Computed properties of FeCoGeSi (P21)

This crystal was derived from FeNiGeSi (P21; itself made from CoSi by substitution) by replacing Ni by Co.

PBE: plane-wave DFT (VASP), gave the structure
PET-OMat-S: machine-learned potential, relaxed for itself

Computing times, on virtual CPUs of a shared server
Method | k-points | One run
PBE (VASP) | 8×8×8 | 3.3 min on 12 CPUs
PET-OMat-S | n/a | under 1 s on 1 CPU
One run is the wall time to compute the 8-atom cell from scratch, at fixed geometry with those k-points, plus any analysis of its bands, orbitals and charges, which differs between methods.

The density of states is a broadened average over interpolated bands, and can be 20% or more from the value at the Fermi level itself. The orbitals' densities at the program's own Fermi level add up to more than the PBE density of states. Two such values in three are over 10% too low, and some by half. The spins were started parallel, and another order may lie lower.

The crystal is monoclinic (P21). Its primitive cell in extended XYZ format, in Å:
8
Lattice="4.5532 0 0.0376 0 4.5491 0 0.0378 0 4.5588" pbc="T T T"
Si 1.6 3.01 4.174
Si 2.991 0.735 0.422
Fe 2.904 1.65 2.851
Fe 1.687 3.925 1.745
Co 3.926 2.881 0.516
Co 0.665 0.607 4.08
Ge 0.751 1.557 1.872
Ge 3.84 3.832 2.724

Property | PBE | PET-OMat-S
Formation energy (eV/atom) | −0.331 | −0.322
Spin moment per atom (μB) | 0.26 | n/a
Volume per atom (Å³) | 11.80 | 11.73
Bulk modulus (GPa) | n/a | 177
Density of states at E_F (states/eV per atom) | 0.35 | n/a

It has no band gap in PBE, and the states at the Fermi level are mainly Fe d and Co d.

At 0 K, PET-OMat-S finds no imaginary vibration in a supercell of 64 atoms.